Relaxed structures: TiPt3SSe7

One point defect at a time was put into TiPt3SSe7: Se vacancy (site 3 of 7); Pt vacancy (site 1 of 3); Pt vacancy (site 2 of 3). The perfect cell has 24 atoms. Its lattice was held, and the atoms relaxed.

TiPt3SSe7 (Cm), relaxed in r2SCAN+D3(BJ):
{"group": "Cm", "cell": {"a": 23.363, "b": 3.651, "c": 6.242, "beta": 105.06}, "sites": [["Pt", "2a", 0.0009, 0.5, 0.5026], ["Pt", "2a", 0.0019, 0, 0.0037], ["Pt", "2a", 0.2466, 0.5, 0.7653], ["S", "2a", 0.1847, 0, 0.849], ["Se", "2a", 0.0608, 0, 0.3965], ["Se", "2a", 0.0618, 0.5, 0.8963], ["Se", "2a", 0.1889, 0.5, 0.3609], ["Se", "2a", 0.3042, 0, 0.6453], ["Se", "2a", 0.3191, 0.5, 0.1581], ["Se", "2a", 0.4408, 0.5, 0.6116], ["Se", "2a", 0.442, 0, 0.1083], ["Ti", "2a", 0.2484, 0, 0.2022]]}

TiPt3SSe7 (started in Cm), relaxed in rVV10 (doubtful: it relaxed to a cell whose proportions differ from the given one's by over 8%):
24
Lattice="-1.7231 -3.7352 6.1664 -1.7231 3.7352 6.1664 -9.7867 1.8676 -5.9977" pbc="T T T"
Se -9.593 1.868 -1.538
Se -4.399 1.868 -0.132
Se -7.237 0 0.221
Pt -11.467 1.868 0.165
Se -10.431 0 1.554
Se -10.431 3.735 1.554
Se -1.881 0 1.663
Ti -6.309 -1.869 1.915
Ti -6.309 1.867 1.915
Se -4.933 0 3.009
Se -4.933 3.735 3.009
Pt -12.357 0 3.242
Pt -12.357 3.735 3.242
S -8.19 -1.867 3.297
S -8.19 1.868 3.297
Pt -7.079 0 4.574
Se -11.317 1.868 4.629
Pt -7.079 3.736 4.574
Se -2.722 -1.868 4.793
Se -2.722 1.868 4.793
Se -6.122 1.868 6.035
Pt -13.19 1.868 6.331
Se -8.961 0 6.388
Se -3.605 0 7.829

TiPt3SSe7 (Cm), relaxed in r2SCAN+rVV10:
{"group": "Cm", "cell": {"a": 23.551, "b": 3.652, "c": 6.241, "beta": 104.9}, "sites": [["Pt", "2a", 0.0009, 0.5, 0.5027], ["Pt", "2a", 0.002, 0, 0.0037], ["Pt", "2a", 0.2466, 0.5, 0.7655], ["S", "2a", 0.185, 0, 0.8494], ["Se", "2a", 0.0604, 0, 0.3961], ["Se", "2a", 0.0614, 0.5, 0.8958], ["Se", "2a", 0.1893, 0.5, 0.3614], ["Se", "2a", 0.3038, 0, 0.6451], ["Se", "2a", 0.3187, 0.5, 0.1573], ["Se", "2a", 0.4413, 0.5, 0.6121], ["Se", "2a", 0.4425, 0, 0.109], ["Ti", "2a", 0.2484, 0, 0.2019]]}

A neutral Se vacancy (site 3 of 7) in TiPt3SSe7 (Cm), 24-atom cell, relaxed in r2SCAN+D3(BJ):
23
Lattice="-1.6876 -3.6514 6.01 -1.6876 3.6514 6.01 -10.0391 1.8257 -5.9725" pbc="T T T"
Se -9.872 1.828 -1.617
Se -4.501 1.82 -0.21
Pt -0.016 0.003 0
Se -7.295 -0.008 0.123
Se -10.691 3.653 1.406
Se -1.86 0.018 1.626
Ti -6.363 -1.823 1.782
Ti -6.389 1.819 1.768
Se -5.016 0.009 2.901
Se -5.027 3.64 2.905
Pt -0.866 -1.824 3
Pt -0.902 1.827 2.997
S -8.239 -1.817 3.143
S -8.25 1.815 3.14
Pt -7.129 0 4.389
Se -11.56 1.826 4.394
Pt -7.143 3.65 4.387
Se -2.684 -1.824 4.701
Se -2.708 1.827 4.685
Se -6.168 1.829 5.79
Pt -1.704 0 6.01
Se -8.974 0.006 6.136
Se -3.548 -0.016 7.635

A neutral Se vacancy (site 3 of 7) in TiPt3SSe7 (Cm), 24-atom cell, relaxed in rVV10 (doubtful: it relaxed to a cell whose proportions differ from the given one's by over 8%):
23
Lattice="-1.7231 -3.7352 6.1664 -1.7231 3.7352 6.1664 -9.7867 1.8676 -5.9977" pbc="T T T"
Se -9.615 1.875 -1.526
Se -4.375 1.866 -0.141
Pt -0.003 0.001 -0.002
Se -7.208 -0.011 0.209
Se -10.445 3.737 1.56
Se -1.872 0.022 1.671
Ti -6.292 -1.858 1.899
Ti -6.319 1.853 1.889
Se -4.911 0.011 3.011
Se -4.927 3.721 3.013
Pt -0.864 -1.866 3.081
Pt -0.916 1.869 3.088
S -8.166 -1.861 3.287
S -8.185 1.858 3.28
Pt -7.048 0 4.564
Se -11.338 1.863 4.64
Pt -7.056 3.733 4.566
Se -2.712 -1.866 4.832
Se -2.78 1.87 4.816
Se -6.069 1.867 6.008
Pt -1.726 0.003 6.164
Se -8.926 0.008 6.383
Se -3.594 -0.019 7.838

A neutral Pt vacancy (site 1 of 3) in TiPt3SSe7 (Cm), 24-atom cell, relaxed in r2SCAN+D3(BJ):
23
Lattice="-1.6876 -3.6514 6.01 -1.6876 3.6514 6.01 -10.0391 1.8257 -5.9725" pbc="T T T"
Se -9.944 1.838 -1.729
Se -4.374 1.726 -0.114
Se -7.183 -0.024 0.192
Se -11.082 -0.269 0.991
Se -11.074 3.937 1.013
Ti -6.336 2.038 1.602
Se -2.401 0 1.901
Ti -6.257 -1.698 1.968
Pt -0.975 1.832 2.899
Se -4.942 3.644 2.95
Se -4.888 0.027 3.132
S -7.985 1.675 3.246
S -8.155 -1.859 3.273
Se -11.193 1.837 3.755
Pt -7.028 3.574 4.471
Pt -7.12 -0.109 4.567
Se -2.461 -2.118 4.896
Se -2.458 2.145 4.88
Pt -1.78 0.019 5.911
Se -6.137 1.759 5.912
Se -9.141 0.084 6.333
Se -3.673 0.013 7.541
Pt -2.66 1.838 8.918

A neutral Pt vacancy (site 1 of 3) in TiPt3SSe7 (Cm), 24-atom cell, relaxed in rVV10 (doubtful: it relaxed to a cell whose proportions differ from the given one's by over 8%):
23
Lattice="-1.7231 -3.7352 6.1664 -1.7231 3.7352 6.1664 -9.7867 1.8676 -5.9977" pbc="T T T"
Se -9.656 1.9 -1.608
Se -4.298 1.764 -0.079
Se -7.139 -0.039 0.254
Se -10.799 -0.258 1.169
Se -10.77 4.017 1.257
Ti -6.296 2.089 1.665
Se -2.359 -0.004 1.934
Ti -6.199 -1.737 2.067
Pt -0.952 -1.841 3.035
Se -4.876 3.715 3.044
Se -4.751 0.018 3.188
S -8.106 -1.908 3.389
S -7.911 1.682 3.36
Se -10.98 1.889 4.062
Pt -6.984 3.64 4.628
Pt -7.069 -0.132 4.711
Se -2.49 2.186 4.996
Se -2.493 -2.13 5.066
Pt -1.766 0.052 6.1
Se -6.091 1.77 6.104
Se -9.175 0.085 6.586
Se -3.699 0.036 7.767
Pt -2.679 -1.852 9.159

A neutral Pt vacancy (site 2 of 3) in TiPt3SSe7 (Cm), 24-atom cell, relaxed in r2SCAN+D3(BJ):
23
Lattice="-1.6876 -3.6514 6.01 -1.6876 3.6514 6.01 -10.0391 1.8257 -5.9725" pbc="T T T"
Se -10.026 2.138 -1.884
Se -4.708 1.776 -0.267
Se -7.643 -0.009 0.128
Pt -11.522 1.829 0.08
Se -10.095 0.008 1.096
Se -10.504 3.654 1.434
Ti -6.492 -1.864 1.786
Ti -6.486 1.867 1.776
Se -1.405 0.275 1.979
Se -5.177 0.004 2.869
S -8.377 -1.851 3.113
S -8.371 1.837 3.114
Pt -12.383 3.653 3.089
Se -11.702 1.527 4.137
Pt -7.232 3.646 4.225
Pt -7.313 -0.009 4.346
Se -2.547 -1.823 4.711
Se -3.011 1.836 5.266
Se -6.429 1.864 5.744
Se -9.147 -0.002 6.085
Pt -13.202 1.833 6.09
Se -3.089 -0.274 7.992
Se -6.693 -0.007 8.711

A neutral Pt vacancy (site 2 of 3) in TiPt3SSe7 (Cm), 24-atom cell, relaxed in rVV10 (doubtful: it relaxed to a cell whose proportions differ from the given one's by over 8%):
23
Lattice="-1.7231 -3.7352 6.1664 -1.7231 3.7352 6.1664 -9.7867 1.8676 -5.9977" pbc="T T T"
Pt -10.537 -0.001 -2.872
Se -9.831 2.174 -1.796
Se -4.529 1.802 -0.202
Pt -11.362 -1.853 0.211
Pt -11.382 1.875 0.205
Se -7.523 -0.012 0.261
Se -9.953 0.017 1.274
Se -10.339 3.737 1.593
Ti -6.344 -1.909 1.926
Ti -6.34 1.916 1.904
Se -1.517 0.274 2.01
Se -5.001 0.009 2.976
S -8.242 -1.913 3.27
S -8.233 1.882 3.268
Se -11.519 1.594 4.41
Pt -7.068 3.723 4.384
Pt -7.172 -0.022 4.523
Se -2.666 -1.864 4.833
Se -3.097 1.891 5.347
Se -6.292 1.905 5.956
Se -9.034 0.003 6.335
Se -3.23 -0.277 8.181
Se -6.525 -0.008 8.951

A neutral Pt vacancy (site 2 of 3) in TiPt3SSe7 (Cm), 24-atom cell, relaxed in r2SCAN+rVV10:
23
Lattice="-1.6896 -3.6522 6.0084 -1.6896 3.6522 6.0084 -10.1355 1.8261 -5.9947" pbc="T T T"
Se -10.11 2.137 -1.904
Se -4.762 1.779 -0.279
Se -7.691 -0.009 0.1
Pt -11.61 1.829 0.058
Se -10.181 0.007 1.074
Se -10.589 3.654 1.412
Ti -6.553 -1.861 1.773
Ti -6.547 1.866 1.762
Se -1.395 0.273 1.98
Se -5.233 0.004 2.858
S -8.443 -1.848 3.096
S -8.436 1.835 3.097
Pt -12.47 3.654 3.066
Se -11.792 1.526 4.113
Pt -7.301 3.648 4.218
Pt -7.372 -0.008 4.33
Se -2.54 -1.823 4.711
Se -3.006 1.835 5.263
Se -6.482 1.863 5.73
Se -9.21 -0.002 6.069
Pt -13.293 1.833 6.067
Se -3.084 -0.27 7.989
Se -6.762 -0.006 8.708
